Relaxed structures: Sr2Au2AsBi

In Sr2Au2AsBi, a fraction x of the As atoms was replaced by P. Every composition used one cell of 12 atoms with 2 of these sites, and the atoms and the lattice relaxed.

Sr2Au2AsBi (Amm2), relaxed in PBEsol (VASP):
{"group": "Amm2", "cell": {"a": 8.538, "b": 4.648, "c": 8.077}, "sites": [["As", "2b", 0.5, 0, 0.0005], ["Au", "2a", 0, 0, 0.001], ["Au", "2b", 0.5, 0, 0.3322], ["Bi", "2a", 0, 0, 0.3333], ["Sr", "4c", 0.265, 0, 0.6665]]}

Sr2Au2PBi (Amm2), relaxed in PBEsol (VASP):
{"group": "Amm2", "cell": {"a": 8.507, "b": 4.597, "c": 7.982}, "sites": [["Au", "2a", 0, 0, 0.0008], ["Au", "2b", 0.5, 0, 0.3319], ["Bi", "2a", 0, 0, 0.3332], ["P", "2b", 0.5, 0, 0.0012], ["Sr", "4c", 0.2687, 0, 0.6664]]}
